Relaxed structures: Cd4HgS5

In Cd4HgS5, one S atom in 15 (site 3 of 5) was replaced by N or Cl. All runs used one cell of 30 atoms, in which the atoms and the lattice relaxed.

N substituting for S (site 3 of 5) in Cd4HgS5 (Cm), 1 in 15, spin-polarized, relaxed in PBE (VASP):
30
Lattice="6.241 3.6039 -0.0061 0 7.2077 -0.0121 0 -2.4313 17.0342" pbc="T T T"
Cd 0.002 0 0.015
Cd 2.078 3.604 0.009
Cd 4.161 7.204 0.015
S 0.003 2.401 0.89
S 4.161 2.407 0.883
S 2.077 6.005 0.884
Cd 0.003 2.397 3.47
Cd 4.161 2.402 3.465
Cd 2.078 6.001 3.464
S 2.09 1.194 4.331
S 4.161 4.813 4.328
S 6.232 8.402 4.319
Cd 2.308 1.058 6.931
Cd 4.161 5.053 6.932
Cd 6.013 8.265 6.919
N 4.161 7.199 7.541
S 0 -0.012 7.614
S 2.08 3.592 7.608
Hg 4.161 7.19 9.714
Hg 0.003 -0.02 10.175
Hg 2.078 3.584 10.169
S 4.161 2.312 11.031
S 2.145 6.023 11.026
S 6.177 6.023 11.026
Cd 4.161 2.359 13.587
Cd 2.098 5.988 13.581
Cd 6.224 5.988 13.581
S 2.069 1.182 14.475
S 0.012 4.786 14.469
S 4.161 4.766 14.477

Cl substituting for S (site 3 of 5) in Cd4HgS5 (Cm), 1 in 15, spin-polarized, relaxed in PBE (VASP):
30
Lattice="6.3619 3.6734 0.0005 0 7.3467 0.001 0 -2.4464 17.3411" pbc="T T T"
Cd 2.123 3.672 0.004
Cd 6.359 3.672 0.004
Cd 4.241 7.35 0.005
S 0 2.449 0.835
S 4.241 2.449 0.844
S 2.121 6.123 0.836
Cd 0.008 2.444 3.4
Cd 4.241 2.459 3.407
Cd 2.113 6.117 3.4
S 2.126 1.22 4.256
S 4.241 4.906 4.257
S 6.357 8.567 4.257
Cd 1.962 1.316 6.791
Cd 4.241 4.717 6.792
Cd 0.158 4.989 6.791
Cl 4.241 7.347 7.596
S 0 0 7.771
S 2.121 3.674 7.771
Hg 2.122 3.677 10.438
Hg 6.36 3.677 10.438
Hg 4.241 7.346 11.056
S 0.044 2.427 11.343
S 4.241 2.498 11.342
S 2.077 6.101 11.344
Cd 0.03 2.434 13.947
Cd 4.241 2.486 13.946
Cd 2.091 6.107 13.947
S 2.138 1.217 14.767
S 4.241 4.92 14.767
S 6.345 8.563 14.768
